Relaxed structures: RuCoNi2

Films of RuCoNi2 with (10-10) faces were cut to different thicknesses. Each has the bulk's composition, and bare surfaces. The in-plane lattice was held at the bulk's, and all atoms relaxed.

The (10-10) surface of RuCoNi2 (R-3m), 4.4 Å film, spin-polarized, relaxed in PBEsol:
24
Lattice="24.444 0 0 0 2.534 0 0 0 16.6575" pbc="T T F"
Ru 20.472 1.267 6.648
Ni 1.979 1.267 6.742
Co 8.212 1.267 6.698
Ni 14.355 1.267 6.748
Ni 10.161 0 7.219
Ru 4.017 0 7.271
Ni 22.506 0 7.318
Co 16.279 0 7.355
Ni 6.149 1.267 7.791
Ni 18.295 1.267 7.827
Ru 12.215 1.267 7.855
Co 0.014 1.267 7.998
Co 8.134 0 8.66
Ni 14.297 0 8.83
Ru 20.377 0 8.803
Ni 1.999 0 8.866
Ni 10.086 1.267 9.34
Co 16.313 1.267 9.303
Ru 4.131 1.267 9.387
Ni 22.431 1.267 9.439
Ni 6.169 0 9.915
Ni 18.237 0 9.91
Ru 12.12 0 10.009
Co 24.38 0 9.959

The (10-10) surface of RuCoNi2 (R-3m), 5.1 Å film, spin-polarized, relaxed in PBEsol:
28
Lattice="24.444 0 0 0 2.534 0 0 0 17.389" pbc="T T F"
Ru 20.493 1.267 6.508
Ni 2.056 1.267 6.671
Co 8.238 1.267 6.715
Ni 14.427 1.267 6.677
Ni 10.165 0 7.343
Ru 4.085 0 7.392
Co 16.342 0 7.419
Ni 22.478 0 7.366
Ni 6.178 1.267 7.845
Ru 12.235 1.267 7.817
Ni 18.333 1.267 7.829
Co -0.002 1.267 7.962
Ni 1.963 0 8.698
Co 8.148 0 8.695
Ni 14.333 0 8.691
Ru 20.37 0 8.695
Co 16.298 1.267 9.427
Ni 10.118 1.267 9.544
Ru 4.061 1.267 9.572
Ni 22.407 1.267 9.56
Ni 6.131 0 10.046
Ru 12.211 0 9.997
Ni 18.262 0 10.023
Co 24.398 0 9.97
Ni 1.869 1.267 10.712
Co 8.058 1.267 10.674
Ni 14.24 1.267 10.718
Ru 20.247 1.267 10.881

The (10-10) surface of RuCoNi2 (R-3m), 5.9 Å film, spin-polarized, relaxed in PBEsol:
32
Lattice="24.444 0 0 0 2.534 0 0 0 18.1206" pbc="T T F"
Ru 20.524 1.267 6.503
Ni 1.98 1.267 6.648
Ni 14.373 1.267 6.694
Co 8.202 1.267 6.754
Ru 4.038 0 7.227
Ni 10.15 0 7.306
Ni 22.513 0 7.311
Co 16.293 0 7.356
Ni 18.298 1.267 7.909
Co 0.021 1.267 8.04
Ni 6.141 1.267 7.962
Ru 12.229 1.267 7.956
Ni 2 0 8.697
Co 8.103 0 8.726
Ni 14.324 0 8.715
Ru 20.316 0 8.663
Ni 10.12 1.267 9.406
Co 16.341 1.267 9.394
Ni 22.444 1.267 9.424
Ru 4.128 1.267 9.458
Co 24.423 0 10.081
Ni 6.146 0 10.212
Ru 12.215 0 10.165
Ni 18.303 0 10.159
Ni 1.931 1.267 10.81
Co 8.151 1.267 10.764
Ni 14.294 1.267 10.815
Ru 20.406 1.267 10.893
Ni 10.071 0 11.427
Co 16.242 0 11.367
Ni 22.464 0 11.473
Ru 3.92 0 11.618

The (10-10) surface of RuCoNi2 (R-3m), 6.6 Å film, spin-polarized, relaxed in PBEsol:
36
Lattice="24.444 0 0 0 2.534 0 0 0 18.8521" pbc="T T F"
Ru 20.495 1.267 6.585
Ni 1.967 1.267 6.683
Co 8.184 1.267 6.747
Ni 14.434 1.267 6.717
Ru 4.039 0 7.22
Ni 10.135 0 7.282
Ni 22.504 0 7.35
Co 16.33 0 7.409
Ru 12.228 1.267 7.816
Ni 6.14 1.267 7.907
Ni 18.325 1.267 7.926
Co 0.014 1.267 8.034
Co 8.136 0 8.722
Ni 1.989 0 8.753
Ni 14.309 0 8.758
Ru 20.371 0 8.763
Ru 4.074 1.267 9.426
Ni 10.127 1.267 9.386
Co 16.296 1.267 9.426
Ni 22.465 1.267 9.466
Co 0.012 0 10.13
Ni 6.159 0 10.099
Ru 12.221 0 10.089
Ni 18.283 0 10.094
Co 8.134 1.267 10.818
Ni 2.008 1.267 10.945
Ni 14.267 1.267 10.926
Ru 20.364 1.267 11.036
Co 16.262 0 11.443
Ni 10.088 0 11.502
Ru 4.109 0 11.632
Ni 22.457 0 11.57
Ni 18.158 1.267 12.135
Co 24.408 1.267 12.105
Ni 6.181 1.267 12.169
Ru 12.097 1.267 12.267
